Computed properties of V2O2S (I41md)

V2O2S was built from V2O2Te (I41md; itself made from Ga2S2Te by substitution) by replacing Te by S.

How was it computed?
The geometry is from PBEsol (VASP, 520 eV cutoff) under symmetry constraints.

Computing times, on virtual CPUs of a shared Intel Xeon server
Method | k-points | One run
PBEsol (VASP) | 7×7×7 | 3.4 min on 2 CPUs
One run is the wall time to compute the 10-atom cell from scratch, at fixed geometry with those k-points, plus any analysis of its bands, orbitals and charges, which differs between methods.

A machine-learned potential finds that this structure, once disturbed, distorts and gains at least 222 meV per atom. The formation energy's elemental references include the S8 molecule. The density of states is a broadened average over interpolated bands, and can be 20% or more from the value at the Fermi level itself. Bulk V2O2S was computed with parallel spins. At its relaxed geometry under PBEsol, the lower of two antiparallel starts ends within 15 meV per magnetic atom, so the true order is left open.

Where are the atoms?
The crystal is tetragonal (I41md). Its primitive cell in JSON:
{"lattice_angstrom": [[-2.8093, 2.8093, 4.4621], [2.8093, -2.8093, 4.4621], [2.8093, 2.8093, -4.4621]], "species": ["O", "O", "O", "O", "V", "V", "V", "V", "S", "S"], "fractional": [[0.8571, 0.1317, 0.7253], [0.8817, 0.6564, 0.7747], [0.8817, 0.1071, 0.2253], [0.4064, 0.1317, 0.2747], [0.6727, 0.4124, 0.7397], [0.683, 0.9227, 0.7603], [0.6727, 0.933, 0.2603], [0.1624, 0.9227, 0.2397], [0.2327, 0.7327, 0.5], [0.4827, 0.4827, 0.0]]}

What does the calculation predict?
Method | Formation energy (eV/atom) | Spin moment per atom (μB) | Volume per atom (Å³) | Density of states at E_F (states/eV per atom)
PBEsol | −1.578 | 0.44 | 14.09 | 0.76

It has no band gap in PBEsol, and the states at the Fermi level are mainly V d. The machine-learned potential PET-OMat-S has no result, as it relaxes the parent to another structure.